Relaxed structures: PtNiGeSi

In PtNiGeSi, every Pt atom was replaced by Pd or Ir. Each began in the structure of PtNiGeSi, and the atoms and the lattice relaxed within its symmetry.

PtNiGeSi (Pm), relaxed in PBEsol (Quantum ESPRESSO):
{"group": "Pm", "cell": {"a": 5.427, "b": 3.535, "c": 5.871, "beta": 90.69}, "sites": [["Ge", "1b", 0.3279, 0.5, 0.0921], ["Ge", "1b", 0.817, 0.5, 0.417], ["Ni", "1a", 0.5, 0, 0.3152], ["Ni", "1b", 0.9966, 0.5, 0.8042], ["Pt", "1a", 0.0046, 0, 0.1818], ["Pt", "1b", 0.4894, 0.5, 0.6905], ["Si", "1a", 0.1776, 0, 0.5883], ["Si", "1a", 0.6869, 0, 0.9109]]}

PdNiGeSi (Pm), relaxed in PBEsol (Quantum ESPRESSO):
{"group": "Pm", "cell": {"a": 5.471, "b": 3.437, "c": 5.914, "beta": 90.29}, "sites": [["Ge", "1b", 0.3301, 0.5, 0.0861], ["Ge", "1b", 0.8144, 0.5, 0.422], ["Ni", "1a", 0.5018, 0, 0.3138], ["Ni", "1b", 0.9944, 0.5, 0.8054], ["Pd", "1a", 0.0079, 0, 0.1822], ["Pd", "1b", 0.4864, 0.5, 0.6884], ["Si", "1a", 0.1743, 0, 0.5848], ["Si", "1a", 0.6906, 0, 0.9174]]}
